Ti2TaMoNb2C6 (C2)

Ti2TaMoNb2C6 was built from TiTaNbC3 (Imm2; itself made from TaC by substitution) by replacing 50% of the Ta by Mo in an ordered pattern.

How was it computed?
Our DFT code relaxed the cell in r2SCAN, with our DFT code's soft PAW datasets, plane waves to 500 eV, Gaussian smearing of 0.1 eV. A copy was also relaxed with the hybrid HSE06 (our DFT code) and PBEsol (our DFT code).

Computing times, on virtual CPUs of a shared AMD EPYC server
Method | k-points | One run
r2SCAN (our DFT code) | 7×7×6 | 2 min on 1 CPU
PBEsol (our DFT code) | 7×7×6 | 82 s on 1 CPU
rMS-RPBEl (VASP) | 7×7×6 | not given
r2SCAN+SOC (our DFT code) | 7×7×6 | 3.6 min on 2 CPUs
HSE06 (our DFT code) | 7×7×6 | 1.9 min on 6 CPUs
One run is the wall time to compute the 12-atom cell from scratch, at fixed geometry with those k-points, plus any analysis of its bands, orbitals and charges, which differs between methods.

The formation energy's elemental references include diamond-cubic C. HSE06 tends to make a metal's bands too wide and its moments too large, so a GGA is often nearer to measurement. The density of states is a broadened average over interpolated bands, and can be 20% or more from the value at the Fermi level itself.

Where are the atoms?
The crystal is monoclinic (C2). Its primitive cell in extended XYZ format, in Å:
12
Lattice="-1.558 -2.2022 -4.6765 1.558 2.2022 -4.6765 3.1168 -4.4049 0" pbc="T T T"
C 1.553 -4.387 -4.717
C 1.563 -0.018 -4.717
C 3.115 -2.207 -3.084
C 0.002 -2.198 -3.084
C 3.118 -2.211 -6.226
C -0.001 -2.193 -6.226
Ti 1.558 -2.202 -1.566
Ti 0 0 -6.232
Nb 0 0 -3.099
Nb 1.558 -2.202 -7.793
Mo 0 0 -0.007
Ta 1.558 -2.202 -4.69

What does the calculation predict?
Formation energy (eV/atom): r2SCAN gives −0.742, HSE06 gives −0.723, PBEsol gives −0.675
Volume per atom (Å³): r2SCAN gives 10.70, HSE06 gives 10.51, PBEsol gives 10.48
Bulk modulus (GPa): PBEsol gives 314
Density of states within 0.4 eV of E_F (states/eV per atom): r2SCAN gives 0.33, HSE06 gives 0.25, PBEsol gives 0.34
Shear modulus (GPa): PBEsol gives 217

It has no band gap in r2SCAN, and the states at the Fermi level are mainly Ti d, Mo d and Nb d. It has none in HSE06 either.

What is known of its stability?
At 0 K, r2SCAN finds no imaginary vibration at the zone centre.